Computed properties of Pb2Hg2Se3Te (P3m1)

Pb2Hg2Se3Te was modelled from Cd2Zn2Se3Te (R3m; itself made from ZnSe by substitution) by replacing Zn by Hg, then replacing Cd by Pb.

How was it computed?
The geometry is from PBEsol (VASP, 450 eV cutoff) under symmetry constraints. Single-point runs followed with the hybrid HSE06 (VASP). Values from the machine-learned potential PET-OMat-S follow a separate relaxation.

Computing times, on virtual CPUs of a shared AMD EPYC server
Method | k-points | One run
PBEsol (VASP) | 9×9×3 | 2.9 min on 1 CPU
r2SCAN (VASP) | 9×9×3 | 5.8 min on 2 CPUs
HSE06 (VASP) | 5×5×2 | 28 min on 16 CPUs
PET-OMat-S | n/a | under 1 s on 1 CPU
One run is the wall time to compute the 8-atom cell from scratch, at fixed geometry with those k-points, plus any analysis of its bands, orbitals and charges, which differs between methods.

An atom moved by 1.5 Å as the cell relaxed, so its bonds may not be those that it was built with. The cell's proportions changed by 42% as it relaxed. Spin-orbit coupling is left out of the properties listed below, though the crystal holds Hg, Pb and Te.

Where are the atoms?
The crystal is trigonal (P3m1). Its primitive cell in JSON:
{"lattice_angstrom": [[2.1524, 3.7818, 0.6378], [4.3514, -0.0269, 0.6378], [-4.3949, -2.5374, -15.6114]], "species": ["Hg", "Hg", "Se", "Se", "Se", "Pb", "Pb", "Te"], "fractional": [[0.4741, 0.4741, 0.4949], [0.409, 0.409, 0.7632], [0.7235, 0.7235, 0.0776], [0.2944, 0.2944, 0.3153], [0.1464, 0.1464, 0.8339], [0.954, 0.954, 0.9748], [0.5304, 0.5304, 0.2179], [0.2183, 0.2183, 0.5724]]}

What does the calculation predict?
Band gap (eV): PBEsol gives 0.00, HSE06 gives 0.44
Formation energy (eV/atom): PBEsol gives −0.313, PET-OMat-S gives −0.340
Volume per atom (Å³): PBEsol gives 30.45, PET-OMat-S gives 32.43
Bulk modulus (GPa): PET-OMat-S gives 36

It has no band gap in PBEsol.

What is known of its stability?
At 0 K, PET-OMat-S finds no imaginary vibration at the zone centre.